Relaxed structures: Fe5Pt5Pd2

Films of Fe5Pt5Pd2 with (100) faces were cut to different thicknesses. Each has the bulk's composition, and bare surfaces. Indices refer to the conventional cell of the ordered crystal (C2/m). The in-plane lattice was held at the bulk's, and all atoms relaxed.

The (100) surface of Fe5Pt5Pd2 (C2/m), 6.0 Å film, spin-polarized, relaxed in PBEsol:
12
Lattice="10.0668 0 0 0 2.7067 0 0 0 17.7597" pbc="T T F"
Fe 9.167 0 6.484
Pt 2.424 0 6.882
Fe 7.152 1.353 6.988
Pt 5.021 0 7.246
Pd 0.519 1.353 8.182
Pt 8.322 0 8.88
Fe 3.289 1.353 8.88
Pd 6.058 1.353 9.578
Pt 1.557 0 10.514
Fe 9.493 1.353 10.771
Pt 4.153 0 10.877
Fe 7.478 0 11.276

The (100) surface of Fe5Pt5Pd2 (C2/m), 12.1 Å film, spin-polarized, relaxed in PBEsol:
24
Lattice="10.0668 0 0 0 2.7067 0 0 0 23.8032" pbc="T T F"
Fe 9.241 0 6.578
Pt 2.445 0 6.886
Fe 7.235 1.353 7.033
Pt 5.057 0 7.119
Pd 0.583 1.353 8.252
Fe 3.371 1.353 8.851
Pt 8.405 0 9.008
Pd 6.074 1.353 9.359
Pt 1.622 0 10.508
Pt 4.289 0 10.906
Fe 9.537 1.353 10.921
Fe 7.189 0 11.322
Fe 2.678 1.353 12.482
Fe 0.329 0 12.882
Pt 5.577 1.353 12.897
Pt 8.244 1.353 13.295
Pd 3.792 0 14.445
Pt 1.461 1.353 14.796
Fe 6.495 0 14.953
Pd 9.283 0 15.551
Pt 4.81 1.353 16.684
Fe 2.631 0 16.77
Pt 7.421 1.353 16.917
Fe 0.626 1.353 17.225

The (100) surface of Fe5Pt5Pd2 (C2/m), 18.1 Å film, spin-polarized, relaxed in PBEsol:
36
Lattice="10.0668 0 0 0 2.7067 0 0 0 29.8467" pbc="T T F"
Fe 9.264 0 6.595
Pt 2.448 0 6.895
Fe 7.254 1.353 7.029
Pt 5.068 0 7.09
Pd 0.594 1.353 8.273
Fe 3.394 1.353 8.856
Pt 8.412 0 9.028
Pd 6.063 1.353 9.325
Pt 1.659 0 10.515
Pt 4.316 0 10.927
Fe 9.587 1.353 10.927
Fe 7.131 0 11.287
Fe 2.679 1.353 12.51
Fe 0.418 0 12.936
Pt 5.592 1.353 12.928
Pt 8.279 1.353 13.197
Pd 3.824 0 14.476
Fe 6.578 0 14.923
Pt 1.544 1.353 14.923
Pd 9.331 0 15.371
Pt 4.876 1.353 16.65
Fe 2.671 0 16.911
Pt 7.564 1.353 16.918
Fe 0.409 1.353 17.336
Fe 6.024 0 18.56
Pt 8.839 0 18.92
Fe 3.568 1.353 18.919
Pt 1.43 0 19.332
Pd 7.092 1.353 20.521
Pt 4.743 0 20.819
Fe 9.761 1.353 20.991
Pd 2.494 1.353 21.573
Pt 8.087 0 22.756
Fe 5.901 1.353 22.817
Pt 0.64 0 22.952
Fe 3.891 0 23.252
